Monoclinic Ge4WSiO8 from first principles

Ge4WSiO8 was built from Ge4HfSnO8 (P2/m; itself made from Cd2SnO4 by substitution) by replacing Hf by W, then replacing Sn by Si.

The geometry is from PBEsol (VASP, 520 eV cutoff) under symmetry constraints. Values from the machine-learned potential PET-MAD-S 1.6 follow a separate relaxation.

Computing times, on virtual CPUs of a shared server
Method | k-points | One run
PBEsol (VASP) | 5×11×4 | 5.2 min on 2 CPUs
LAK (VASP) | 5×11×4 | 4.6 min on 4 CPUs
PET-MAD-S 1.6 | n/a | under 1 s on 1 CPU
One run is the wall time to compute the 14-atom cell from scratch, at fixed geometry with those k-points, plus any analysis of its bands, orbitals and charges, which differs between methods.

The cell's proportions changed by 33% as it relaxed. The density of states is a broadened average over interpolated bands, and can be 20% or more from the value at the Fermi level itself.

The crystal is monoclinic (P2/m). Its primitive cell in fractional coordinates:
a, b, c = 8.195, 2.79, 7.928 Å; α, β, γ = 90°, 90.83°, 90°
O 0.1578 0 0.8485
O 0.8422 0 0.1515
O 0.6721 0 0.6772
O 0.3279 0 0.3228
O 0.3787 0.5 0.6418
O 0.6213 0.5 0.3582
O 0.0995 0.5 0.1103
O 0.9005 0.5 0.8897
Ge 0.857 0.5 0.3253
Ge 0.143 0.5 0.6747
Ge 0.6598 0.5 0.857
Ge 0.3402 0.5 0.143
Si 0 0 0
W 0.5 0 0.5

Method | Formation energy (eV/atom) | Volume per atom (Å³) | Bulk modulus (GPa) | Density of states within 0.4 eV of E_F (states/eV per atom)
PBEsol | −1.624 | 12.95 | n/a | 0.18
PET-MAD-S 1.6 | n/a | 13.17 | 84 | n/a

It has no band gap in PBEsol, and the states at the Fermi level are mainly W d and O p.

At 0 K, PET-MAD-S 1.6 finds it unstable, with imaginary vibration in a supercell of 56 atoms (down to 448i cm⁻¹).